Rb3PtVO4 (Cmcm)

The starting structure is that of K3Pt2O4 (Cmcm), with the Pt on one of its sites replaced by V, and K replaced by Rb.

Method
VASP relaxed the atoms and the lattice in PBE+U, with PBE PAW potentials (O, V_pv, Rb_sv, Pt), a 520 eV cutoff, Gaussian smearing of 0.05 eV, U = 3.25 eV on V d and 4×4×2 k-points along the computed cell's own vectors. r2SCAN was run once at that geometry, with no U, from the same starting spins. The spins are collinear and spin–orbit coupling is left out, so no moment has an orbital part. An atom's moment is the part within a sphere round it, so the atoms' moments needn't add up to the cell's. In a test, such moments on V to Ni lay typically 0.2 to 0.4 μB from measured ordered moments. In a test, a search of spin orders like the one below ended with antiparallel spins for three in four known antiferromagnets, and with parallel ones for seven in eight ferromagnets.

Computing times, on virtual CPUs of a shared server
Method | k-points | Work | Runs | Total CPU time
PBE+U (VASP) | 4×4×2 | 1 cell of 18 atoms, relaxed | 7 | 2.4 h
r2SCAN (VASP) | 4×4×2 | 1 cell of 18 atoms, fixed geometry | 1 | 66 min
A total includes any relaxation, mostly from another method's geometry, and further runs for band edges, spin states, other properties or references, whose cells and meshes can differ.

The PBE+U formation energy is against the pure elements, each relaxed by the same method but with no U on V. It includes the fitted corrections of Wang et al. (2021) that the Materials Project uses: −0.687 eV for each O and −1.700 eV for each V. In a test on known compounds, such values lay typically 0.05 eV per atom from measured enthalpies, and over 0.18 in one case of ten. It doesn't show whether the crystal is stable against other compounds.

Structure
The crystal is orthorhombic (Cmcm). Its 18-atom cell in POSCAR format:
Rb3PtVO4
1.0
3.2414 -5.1112 0
3.2414 5.1112 0
0 0 11.0336
O V Rb Pt
8 2 6 2
Direct
0.8795 0.7133 0.1056
0.8795 0.7133 0.3944
0.2867 0.1205 0.1056
0.7133 0.8795 0.6056
0.1205 0.2867 0.8944
0.2867 0.1205 0.3944
0.1205 0.2867 0.6056
0.7133 0.8795 0.8944
0 0 0
0 0 0.5
0.2927 0.7073 0.75
0.3559 0.6441 0.4214
0.3559 0.6441 0.0786
0.6441 0.3559 0.5786
0.6441 0.3559 0.9214
0.7073 0.2927 0.25
0.0718 0.9282 0.25
0.9282 0.0718 0.75

Spin moments in μB, in the same order of atoms:
PBE+U: −0.03 0.03 −0.03 0.03 −0.03 0.03 0.03 −0.03 1.78 −1.78 0.00 0.00 0.00 0.00 0.00 0.00 0.00 0.00
r2SCAN: −0.02 0.02 −0.02 0.02 −0.02 0.02 0.02 −0.02 1.69 −1.69 0.00 0.00 0.00 0.00 0.00 0.00 0.00 0.00

Results
Net spin moment of the 18-atom cell: PBE+U gives 0.00 μB, r2SCAN gives 0.00 μB
Formation energy: PBE+U gives −1.649 eV/atom
Volume: PBE+U gives 20.31 Å³ per atom

In PBE+U the state given has antiparallel spins that cancel, and a gap at the computed k-points. Its spins started with sizes of 3 μB on V. The crystal was first relaxed from a start with parallel spins, and one other pattern of signs was then tried at that geometry. That lay 2 meV per atom of V below the first state, so it was relaxed in its turn and is the one given. The first had parallel spins, with a net moment of 4.00 μB for this cell. So small a difference leaves the true order open. The relaxation kept the symmetry of the atoms and their starting spins. Any distortions of under 0.02 Å were then averaged out.